Relaxed structures: AuCuIn2Te4

In AuCuIn2Te4, a fraction x of the In atoms was replaced by Al. Every composition used one cell of 16 atoms with 4 of these sites, and the atoms and the lattice relaxed.

AuCuIn2Te4 (C2), relaxed in r2SCAN (VASP):
{"group": "C2", "cell": {"a": 8.953, "b": 12.679, "c": 6.33, "beta": 135.0}, "sites": [["Au", "2b", 0, 0.7502, 0.5], ["Cu", "2a", 0, 0.0001, 0], ["In", "2a", 0, 0.5, 0], ["In", "2b", 0, 0.2499, 0.5], ["Te", "4c", 0.2272, 0.8796, 0.9882], ["Te", "4c", 0.239, 0.1203, 0.4661]]}

AuCuIn2Te4 (C2), relaxed in PBEsol (VASP):
{"group": "C2", "cell": {"a": 8.883, "b": 12.599, "c": 6.281, "beta": 134.99}, "sites": [["Au", "2b", 0, 0.25, 0.5], ["Cu", "2a", 0, 0.0001, 0], ["In", "2a", 0, 0.4998, 0], ["In", "2b", 0, 0.75, 0.5], ["Te", "4c", 0.224, 0.1204, 0.4631], ["Te", "4c", 0.2388, 0.8797, 0.0151]]}

Au2Cu2AlIn3Te8 (C2), relaxed in PBEsol (VASP):
{"group": "C2", "cell": {"a": 8.817, "b": 12.501, "c": 8.809, "beta": 90.0}, "sites": [["Al", "2a", 0, 0.4995, 0], ["Au", "4c", 0.246, 0.2499, 0.7555], ["Cu", "2a", 0, 0.0006, 0], ["Cu", "2b", 0, 0.4996, 0.5], ["In", "2b", 0, 0.0008, 0.5], ["In", "4c", 0.249, 0.7502, 0.7531], ["Te", "4c", 0.0061, 0.3848, 0.7441], ["Te", "4c", 0.0092, 0.8798, 0.2313], ["Te", "4c", 0.232, 0.6223, 0.4915], ["Te", "4c", 0.2431, 0.1128, 0.9937]]}

AuCuAlInTe4 (C2), relaxed in r2SCAN (VASP):
{"group": "C2", "cell": {"a": 8.804, "b": 12.463, "c": 6.226, "beta": 135.0}, "sites": [["Al", "2a", 0, 0.4999, 0], ["Au", "2b", 0, 0.25, 0.5], ["Cu", "2a", 0, 0.0003, 0], ["In", "2b", 0, 0.7499, 0.5], ["Te", "4c", 0.2404, 0.1148, 0.4926], ["Te", "4c", 0.2481, 0.3852, 0.9884]]}

AuCuAlInTe4 (C2), relaxed in PBEsol (VASP):
{"group": "C2", "cell": {"a": 8.744, "b": 12.381, "c": 6.184, "beta": 134.99}, "sites": [["Al", "2a", 0, 0.5, 0], ["Au", "2b", 0, 0.2499, 0.5], ["Cu", "2a", 0, 0, 0], ["In", "2b", 0, 0.75, 0.5], ["Te", "4c", 0.2367, 0.1149, 0.4879], ["Te", "4c", 0.2488, 0.3851, 0.9854]]}

Au2Cu2Al3InTe8 (C2), relaxed in PBEsol (VASP):
{"group": "C2", "cell": {"a": 8.686, "b": 12.24, "c": 8.688, "beta": 90.0}, "sites": [["Al", "2a", 0, 0.4993, 0], ["Al", "4c", 0.2496, 0.7499, 0.2474], ["Au", "2a", 0, 0.0026, 0], ["Au", "2b", 0, 0.4981, 0.5], ["Cu", "4c", 0.248, 0.25, 0.246], ["In", "2b", 0, 0.0003, 0.5], ["Te", "4c", 0.0055, 0.3701, 0.2452], ["Te", "4c", 0.0069, 0.8649, 0.7577], ["Te", "4c", 0.2434, 0.6369, 0.5066], ["Te", "4c", 0.2457, 0.6281, 0.9943]]}

AuCuAl2Te4 (C2), relaxed in r2SCAN (VASP):
{"group": "C2", "cell": {"a": 8.691, "b": 12.126, "c": 6.146, "beta": 134.99}, "sites": [["Al", "2a", 0, 0.5, 0], ["Al", "2b", 0, 0.7502, 0.5], ["Au", "2b", 0, 0.2497, 0.5], ["Cu", "2a", 0, 0.0001, 0], ["Te", "4c", 0.2393, 0.8798, 0.9866], ["Te", "4c", 0.2471, 0.6202, 0.508]]}

AuCuAl2Te4 (C2), relaxed in PBEsol (VASP):
{"group": "C2", "cell": {"a": 8.63, "b": 12.09, "c": 6.104, "beta": 134.99}, "sites": [["Al", "2a", 0, 0.5, 0], ["Al", "2b", 0, 0.7501, 0.5], ["Au", "2b", 0, 0.2498, 0.5], ["Cu", "2a", 0, 0, 0], ["Te", "4c", 0.239, 0.8799, 0.9905], ["Te", "4c", 0.2487, 0.1201, 0.4875]]}
